Relaxed structures: TiC

A uniaxial stress strained TiC along [110]. Positive strain is tensile. The atoms and the rest of the lattice relaxed, so that the only stress is the imposed one.

TiC (Fm-3m), relaxed in TM (VASP):
{"group": "Fm-3m", "cell": {"a": 4.323}, "sites": [["C", "4b", 0, 0, 0.5], ["Ti", "4a", 0, 0, 0]]}

TiC (Fm-3m), -1% uniaxial strain along [110], relaxed in r2SCAN (VASP):
{"group": "Immm", "cell": {"a": 3.033, "b": 3.071, "c": 4.341}, "sites": [["C", "2c", 0, 0, 0.5], ["Ti", "2a", 0, 0, 0]]}

TiC (Fm-3m), -1% uniaxial strain along [110], relaxed in PBEsol (VASP):
{"group": "Immm", "cell": {"a": 3.006, "b": 3.046, "c": 4.302}, "sites": [["C", "2c", 0, 0, 0.5], ["Ti", "2a", 0, 0, 0]]}

TiC (Fm-3m), -1% uniaxial strain along [110], relaxed in TM (VASP):
{"group": "Immm", "cell": {"a": 3.027, "b": 3.063, "c": 4.326}, "sites": [["C", "2c", 0, 0, 0.5], ["Ti", "2a", 0, 0, 0]]}

TiC (Fm-3m), -0.5% uniaxial strain along [110], relaxed in r2SCAN (VASP):
{"group": "Immm", "cell": {"a": 3.049, "b": 3.068, "c": 4.337}, "sites": [["C", "2c", 0, 0, 0.5], ["Ti", "2a", 0, 0, 0]]}

TiC (Fm-3m), -0.5% uniaxial strain along [110], relaxed in PBEsol (VASP):
{"group": "Immm", "cell": {"a": 3.022, "b": 3.041, "c": 4.298}, "sites": [["C", "2c", 0, 0, 0.5], ["Ti", "2a", 0, 0, 0]]}

TiC (Fm-3m), -0.5% uniaxial strain along [110], relaxed in TM (VASP):
{"group": "Immm", "cell": {"a": 3.042, "b": 3.062, "c": 4.328}, "sites": [["C", "2c", 0, 0, 0.5], ["Ti", "2a", 0, 0, 0]]}

TiC (Fm-3m), +0.5% uniaxial strain along [110], relaxed in r2SCAN (VASP):
{"group": "Immm", "cell": {"a": 3.06, "b": 3.079, "c": 4.329}, "sites": [["C", "2c", 0, 0, 0.5], ["Ti", "2a", 0, 0, 0]]}

TiC (Fm-3m), +0.5% uniaxial strain along [110], relaxed in PBEsol (VASP):
{"group": "Immm", "cell": {"a": 3.032, "b": 3.052, "c": 4.291}, "sites": [["C", "2c", 0, 0, 0.5], ["Ti", "2a", 0, 0, 0]]}

TiC (Fm-3m), +0.5% uniaxial strain along [110], relaxed in TM (VASP):
{"group": "Immm", "cell": {"a": 3.053, "b": 3.073, "c": 4.319}, "sites": [["C", "2c", 0, 0, 0.5], ["Ti", "2a", 0, 0, 0]]}

TiC (Fm-3m), +1% uniaxial strain along [110], relaxed in r2SCAN (VASP):
{"group": "Immm", "cell": {"a": 3.057, "b": 3.095, "c": 4.325}, "sites": [["C", "2c", 0, 0, 0.5], ["Ti", "2a", 0, 0, 0]]}

TiC (Fm-3m), +1% uniaxial strain along [110], relaxed in PBEsol (VASP):
{"group": "Immm", "cell": {"a": 3.028, "b": 3.067, "c": 4.288}, "sites": [["C", "2c", 0, 0, 0.5], ["Ti", "2a", 0, 0, 0]]}

TiC (Fm-3m), +1% uniaxial strain along [110], relaxed in TM (VASP):
{"group": "Immm", "cell": {"a": 3.048, "b": 3.088, "c": 4.315}, "sites": [["C", "2c", 0, 0, 0.5], ["Ti", "2a", 0, 0, 0]]}

TiC (Fm-3m), +1% uniaxial strain along [110], other dimensions held, relaxed in r2SCAN (VASP):
{"group": "Immm", "cell": {"a": 3.064, "b": 3.095, "c": 4.333}, "sites": [["C", "2c", 0, 0, 0.5], ["Ti", "2a", 0, 0, 0]]}

TiC (Fm-3m), +1% uniaxial strain along [110], other dimensions held, relaxed in PBEsol (VASP):
{"group": "Immm", "cell": {"a": 3.037, "b": 3.067, "c": 4.295}, "sites": [["C", "2c", 0, 0, 0.5], ["Ti", "2a", 0, 0, 0]]}

TiC (Fm-3m), +1% uniaxial strain along [110], other dimensions held, relaxed in TM (VASP):
{"group": "Immm", "cell": {"a": 3.057, "b": 3.088, "c": 4.324}, "sites": [["C", "2c", 0, 0, 0.5], ["Ti", "2a", 0, 0, 0]]}
